Relaxed structures: In2PI

Hydrostatic pressure was applied to In2PI. The atoms and the lattice relaxed at each pressure.

In2PI (P-6m2), unstable to distortion according to a learned potential, relaxed in rev-vdW-DF2 (VASP):
{"group": "P-6m2", "cell": {"a": 4.211, "c": 19.687}, "sites": [["I", "2i", "2/3", "1/3", 0.293], ["In", "2g", 0, 0, 0.3938], ["In", "2i", "2/3", "1/3", 0.0953], ["P", "2g", 0, 0, 0.125]]}

In2PI (P-6m2), at 1 GPa, relaxed in rev-vdW-DF2 (VASP):
{"group": "P-6m2", "cell": {"a": 4.165, "c": 18.852}, "sites": [["I", "2i", "2/3", "1/3", 0.292], ["In", "2g", 0, 0, 0.3974], ["In", "2i", "2/3", "1/3", 0.0923], ["P", "2g", 0, 0, 0.1258]]}

In2PI (P-6m2), at 2 GPa, relaxed in rev-vdW-DF2 (VASP):
{"group": "P-6m2", "cell": {"a": 4.124, "c": 18.392}, "sites": [["I", "2i", "2/3", "1/3", 0.2909], ["In", "2g", 0, 0, 0.399], ["In", "2i", "2/3", "1/3", 0.0904], ["P", "2g", 0, 0, 0.1269]]}

In2PI (P-6m2), at 4 GPa, relaxed in rev-vdW-DF2 (VASP):
{"group": "P-6m2", "cell": {"a": 3.976, "c": 17.483}, "sites": [["I", "2i", "2/3", "1/3", 0.2903], ["In", "2g", 0, 0, 0.4049], ["In", "2i", "2/3", "1/3", 0.0815], ["P", "2g", 0, 0, 0.1371]]}
